Computed properties of InGeGaTe3 (I4mm)

The starting structure is that of InTe (Fm-3m), with 1/3 of the In replaced by Ga and 1/3 of the In replaced by Ge in one ordered arrangement.

Structure relaxed by r2SCAN in our DFT code. Relaxed separately: PBEsol (our DFT code), the machine-learned potential PET-OMat-S and SCAN+rVV10 (VASP).

Computing times, on virtual CPUs of a shared AMD EPYC server
Method | k-points | One run
r2SCAN (our DFT code) | 9×9×9 | 2.1 min on 1 CPU
PBEsol (our DFT code) | 9×9×9 | 86 s on 1 CPU
r2SCAN+SOC (our DFT code) | 9×9×9 | 2.1 min on 2 CPUs
SCAN+rVV10 (VASP) | 9×9×9 | not given
HSE06 (our DFT code) | 7×7×7 | 85 s on 8 CPUs
PET-OMat-S | n/a | under 1 s on 1 CPU
One run is the wall time to compute the 6-atom cell from scratch, at fixed geometry with those k-points, plus any analysis of its bands, orbitals and charges, which differs between methods.

SCAN+rVV10 is the meta-GGA SCAN with nonlocal correlation for dispersion forces. The density of states is a broadened average over interpolated bands, and can be 20% or more from the value at the Fermi level itself. A review of the runs doubts the density of states, as the average over energy may be far from the value at the Fermi level itself, and can even change the other way.

The crystal is tetragonal (I4mm). Its primitive cell in JSON:
{"lattice_angstrom": [[0.0, 0.0, 4.2057], [0.0, -4.2057, 0.0], [9.5601, 2.1028, 2.1028]], "species": ["Ga", "Ge", "In", "Te", "Te", "Te"], "fractional": [[0.3335, 0.6665, 0.3329], [0.6778, 0.3222, 0.6445], [0.0136, 0.9864, 0.9728], [0.8218, 0.1782, 0.3565], [0.167, 0.833, 0.666], [0.4863, 0.5137, 0.0273]]}

At 0 K, r2SCAN finds it unstable, with imaginary vibration at the zone centre (down to 67i cm⁻¹), though PBEsol in the program GPAW finds no imaginary vibration at the zone centre.

Formation energy (eV/atom): r2SCAN gives −0.194, PBEsol gives −0.180, PET-OMat-S gives −0.192, SCAN+rVV10 gives −0.162
Volume per atom (Å³): r2SCAN gives 28.18, PBEsol gives 26.84, PET-OMat-S gives 28.81, SCAN+rVV10 gives 27.30
Density of states at E_F (states/eV per atom): r2SCAN gives 0.34, PBEsol gives 0.37, SCAN+rVV10 gives 0.33
Highest phonon at Γ (cm⁻¹): r2SCAN gives 158, PBEsol gives 137, PET-OMat-S gives 147

It has no band gap in r2SCAN. It has none in HSE06 either.